Sm8FeCd3 (P63mc)

The starting structure is that of Tb8CoGa3 (P63mc), with Tb replaced by Sm, Co replaced by Fe, and Ga replaced by Cd.

VASP relaxed the atoms and the lattice in PBE, with PBE PAW potentials (Fe_pv, Cd, Sm_3), a 520 eV cutoff, Gaussian smearing of 0.1 eV and 3×3×4 k-points along the computed cell's own vectors. The spins are collinear and spin–orbit coupling is left out, so no moment has an orbital part. An atom's moment is the part within a sphere round it, so the atoms' moments needn't add up to the cell's.

Computing times, on virtual CPUs of a shared Intel Xeon server
Method | k-points | Work | Runs | Total CPU time
PBE (VASP) | 3×3×4 | 1 cell of 24 atoms, relaxed | 3 | 4.9 h
A total includes any relaxation, mostly from another method's geometry, and further runs for band edges, spin states, other properties or references, whose cells and meshes can differ.

The 4f electrons of Sm are frozen in the core, as in Sm³⁺, so no computed moment includes theirs. By Hund's rules the free ion has 0.71 μB, from spin and orbit together, and a crystal's field can lower that. The PBE formation energy is against the pure elements, each relaxed by the same method, and has no fitted corrections. In a test on known compounds, such values lay typically 0.05 eV per atom from measured enthalpies, and over 0.18 in one case of ten. It doesn't show whether the crystal is stable against other compounds.

The crystal is hexagonal, P63mc (No. 186), with a = 10.504 Å, c = 7.182 Å. These and the sites are of the conventional cell, and the computed one has 24 atoms.

Element | Site | Position | Spin moment in PBE, without the 4f electrons of Sm (μB)
Fe | 2b | 1/3, 2/3, 0.0576 | 0.00
Cd | 6c | 0.3308, 0.1654, 0.0370 | 0.00
Sm | 6c | 0.3526, 0.1763, 0.4872 | 0.00
Sm | 2b | 2/3, 1/3, 0.1861 | 0.00
Sm | 6c | 0.0766, 0.5383, 0.2892 | 0.00
Sm | 2a | 0, 0, 0.2791 | 0.00

Property | Method and value
Net spin moment of the 24-atom cell, without the 4f electrons of Sm | PBE gives 0.00 μB
Formation energy | PBE gives −0.155 eV/atom
Volume | PBE gives 28.59 Å³ per atom

In PBE the state given has no atom with a moment of 0.1 μB or more, and no gap or one of under 0.1 eV. Its spins started with sizes of 3 μB on Fe. The crystal was first relaxed from a start with parallel spins, and one other pattern of signs was then tried at that geometry. That ended with much the same moments as the first. An order that wasn't tried may lie lower. The relaxation kept the symmetry of the atoms and their starting spins. Any distortions of under 0.02 Å were then averaged out.